Relaxed structures: MnGa

Hydrostatic pressure was applied to MnGa. The atoms and the lattice relaxed at each pressure.

MnGa (P213), spin-polarized, relaxed in SOGGA (VASP):
{"group": "P2_13", "cell": {"a": 4.689}, "sites": [["Ga", "4a", 0.1555, 0.8445, 0.3445], ["Mn", "4a", 0.1448, 0.6448, 0.8552]]}

MnGa (P213), spin-polarized, relaxed in HSE06 (our DFT code) (doubtful):
{"group": "P2_13", "cell": {"a": 5.121}, "sites": [["Ga", "4a", 0.1532, 0.8468, 0.3468], ["Mn", "4a", 0.1479, 0.6479, 0.8521]]}

MnGa (P213), spin-polarized, relaxed in HSEsol (our DFT code):
{"group": "P2_13", "cell": {"a": 5.0}, "sites": [["Ga", "4a", 0.1539, 0.8461, 0.3461], ["Mn", "4a", 0.1485, 0.6485, 0.8515]]}

MnGa (P213), at 5 GPa, spin-polarized, relaxed in r2SCAN (our DFT code):
{"group": "P2_13", "cell": {"a": 4.8}, "sites": [["Ga", "4a", 0.1562, 0.8438, 0.3438], ["Mn", "4a", 0.1499, 0.6499, 0.8501]]}

MnGa (P213), at 5 GPa, spin-polarized, relaxed in PBEsol (our DFT code):
{"group": "P2_13", "cell": {"a": 4.641}, "sites": [["Ga", "4a", 0.1551, 0.8449, 0.3449], ["Mn", "4a", 0.1441, 0.6441, 0.8559]]}

MnGa (P213), at 5 GPa, spin-polarized, relaxed in SOGGA (VASP):
{"group": "P2_13", "cell": {"a": 4.633}, "sites": [["Ga", "4a", 0.155, 0.845, 0.345], ["Mn", "4a", 0.1445, 0.6445, 0.8555]]}

MnGa (P213), at 5 GPa, spin-polarized, relaxed in HSE06 (our DFT code):
{"group": "P2_13", "cell": {"a": 4.933}, "sites": [["Ga", "4a", 0.1547, 0.8453, 0.3453], ["Mn", "4a", 0.1495, 0.6495, 0.8505]]}

MnGa (P213), at 10 GPa, spin-polarized, relaxed in r2SCAN (our DFT code):
{"group": "P2_13", "cell": {"a": 4.739}, "sites": [["Ga", "4a", 0.156, 0.844, 0.344], ["Mn", "4a", 0.1503, 0.6503, 0.8497]]}

MnGa (P213), at 10 GPa, spin-polarized, relaxed in PBEsol (our DFT code):
{"group": "P2_13", "cell": {"a": 4.596}, "sites": [["Ga", "4a", 0.1547, 0.8453, 0.3453], ["Mn", "4a", 0.1441, 0.6441, 0.8559]]}

MnGa (P213), at 10 GPa, spin-polarized, relaxed in SOGGA (VASP):
{"group": "P2_13", "cell": {"a": 4.588}, "sites": [["Ga", "4a", 0.1546, 0.8454, 0.3454], ["Mn", "4a", 0.1444, 0.6444, 0.8556]]}

MnGa (P213), at 10 GPa, spin-polarized, relaxed in HSE06 (our DFT code):
{"group": "P2_13", "cell": {"a": 4.844}, "sites": [["Ga", "4a", 0.1553, 0.8447, 0.3447], ["Mn", "4a", 0.1505, 0.6505, 0.8495]]}

MnGa (P213), at 15 GPa, spin-polarized, relaxed in r2SCAN (our DFT code):
{"group": "P2_13", "cell": {"a": 4.688}, "sites": [["Ga", "4a", 0.1559, 0.8441, 0.3441], ["Mn", "4a", 0.1506, 0.6506, 0.8494]]}

MnGa (P213), at 15 GPa, spin-polarized, relaxed in PBEsol (our DFT code):
{"group": "P2_13", "cell": {"a": 4.559}, "sites": [["Ga", "4a", 0.1544, 0.8456, 0.3456], ["Mn", "4a", 0.1443, 0.6443, 0.8557]]}

MnGa (P213), at 15 GPa, spin-polarized, relaxed in SOGGA (VASP):
{"group": "P2_13", "cell": {"a": 4.551}, "sites": [["Ga", "4a", 0.1544, 0.8456, 0.3456], ["Mn", "4a", 0.1446, 0.6446, 0.8554]]}

MnGa (P213), at 15 GPa, spin-polarized, relaxed in HSE06 (our DFT code):
{"group": "P2_13", "cell": {"a": 4.767}, "sites": [["Ga", "4a", 0.1556, 0.8444, 0.3444], ["Mn", "4a", 0.1509, 0.6509, 0.8491]]}

MnGa (P213), at 15 GPa, spin-polarized, relaxed in HSEsol (our DFT code):
{"group": "P2_13", "cell": {"a": 4.705}, "sites": [["Ga", "4a", 0.156, 0.844, 0.344], ["Mn", "4a", 0.1512, 0.6512, 0.8488]]}
